Relaxed structures: Nb5MoN6

Biaxial strain was applied to Nb5MoN6 in the (0001) plane. Positive strain is tensile. The atoms and the rest of the lattice relaxed, so that the only stress is the imposed one.

Nb5MoN6 (P-6m2), relaxed in PBEsol (VASP):
{"group": "P-6m2", "cell": {"a": 2.926, "c": 17.039}, "sites": [["Mo", "1e", "2/3", "1/3", 0], ["N", "2h", "1/3", "2/3", 0.0805], ["N", "2h", "1/3", "2/3", 0.2479], ["N", "2h", "1/3", "2/3", 0.4159], ["Nb", "1f", "2/3", "1/3", 0.5], ["Nb", "2i", "2/3", "1/3", 0.1646], ["Nb", "2i", "2/3", "1/3", 0.3322]]}

Nb5MoN6 (P-6m2), relaxed in rSCAN (VASP):
{"group": "P-6m2", "cell": {"a": 2.956, "c": 17.251}, "sites": [["Mo", "1e", "2/3", "1/3", 0], ["N", "2h", "1/3", "2/3", 0.0791], ["N", "2h", "1/3", "2/3", 0.2475], ["N", "2h", "1/3", "2/3", 0.4157], ["Nb", "1f", "2/3", "1/3", 0.5], ["Nb", "2i", "2/3", "1/3", 0.1642], ["Nb", "2i", "2/3", "1/3", 0.332]]}

Nb5MoN6 (P-6m2), -1.6% biaxial strain in the (0001) plane, relaxed in PBEsol (VASP):
{"group": "P-6m2", "cell": {"a": 2.879, "c": 17.169}, "sites": [["Mo", "1e", "2/3", "1/3", 0], ["N", "2h", "1/3", "2/3", 0.0805], ["N", "2h", "1/3", "2/3", 0.2482], ["N", "2h", "1/3", "2/3", 0.4159], ["Nb", "1f", "2/3", "1/3", 0.5], ["Nb", "2i", "2/3", "1/3", 0.1649], ["Nb", "2i", "2/3", "1/3", 0.3324]]}

Nb5MoN6 (P-6m2), -0.8% biaxial strain in the (0001) plane, relaxed in PBEsol (VASP):
{"group": "P-6m2", "cell": {"a": 2.902, "c": 17.1}, "sites": [["Mo", "1e", "2/3", "1/3", 0], ["N", "2h", "1/3", "2/3", 0.0805], ["N", "2h", "1/3", "2/3", 0.248], ["N", "2h", "1/3", "2/3", 0.4159], ["Nb", "1f", "2/3", "1/3", 0.5], ["Nb", "2i", "2/3", "1/3", 0.1647], ["Nb", "2i", "2/3", "1/3", 0.3323]]}

Nb5MoN6 (P-6m2), +0.8% biaxial strain in the (0001) plane, relaxed in PBEsol (VASP):
{"group": "P-6m2", "cell": {"a": 2.949, "c": 16.986}, "sites": [["Mo", "1e", "2/3", "1/3", 0], ["N", "2h", "1/3", "2/3", 0.0805], ["N", "2h", "1/3", "2/3", 0.2479], ["N", "2h", "1/3", "2/3", 0.4159], ["Nb", "1f", "2/3", "1/3", 0.5], ["Nb", "2i", "2/3", "1/3", 0.1645], ["Nb", "2i", "2/3", "1/3", 0.3322]]}

Nb5MoN6 (P-6m2), +1.6% biaxial strain in the (0001) plane, relaxed in PBEsol (VASP):
{"group": "P-6m2", "cell": {"a": 2.972, "c": 16.937}, "sites": [["Mo", "1e", "2/3", "1/3", 0], ["N", "2h", "1/3", "2/3", 0.0807], ["N", "2h", "1/3", "2/3", 0.2479], ["N", "2h", "1/3", "2/3", 0.4158], ["Nb", "1f", "2/3", "1/3", 0.5], ["Nb", "2i", "2/3", "1/3", 0.1644], ["Nb", "2i", "2/3", "1/3", 0.3322]]}

Nb5MoN6 (P-6m2), +1.6% biaxial strain in the (0001) plane, relaxed in rSCAN (VASP):
{"group": "P-6m2", "cell": {"a": 3.004, "c": 17.147}, "sites": [["Mo", "1e", "2/3", "1/3", 0], ["N", "2h", "1/3", "2/3", 0.0793], ["N", "2h", "1/3", "2/3", 0.2475], ["N", "2h", "1/3", "2/3", 0.4157], ["Nb", "1f", "2/3", "1/3", 0.5], ["Nb", "2i", "2/3", "1/3", 0.1641], ["Nb", "2i", "2/3", "1/3", 0.332]]}

Nb5MoN6 (P-6m2), +1.6% biaxial strain in the (0001) plane, other dimensions held, relaxed in PBEsol (VASP):
{"group": "P-6m2", "cell": {"a": 2.972, "c": 17.039}, "sites": [["Mo", "1e", "2/3", "1/3", 0], ["N", "2h", "1/3", "2/3", 0.0806], ["N", "2h", "1/3", "2/3", 0.2479], ["N", "2h", "1/3", "2/3", 0.4158], ["Nb", "1f", "2/3", "1/3", 0.5], ["Nb", "2i", "2/3", "1/3", 0.1644], ["Nb", "2i", "2/3", "1/3", 0.3322]]}
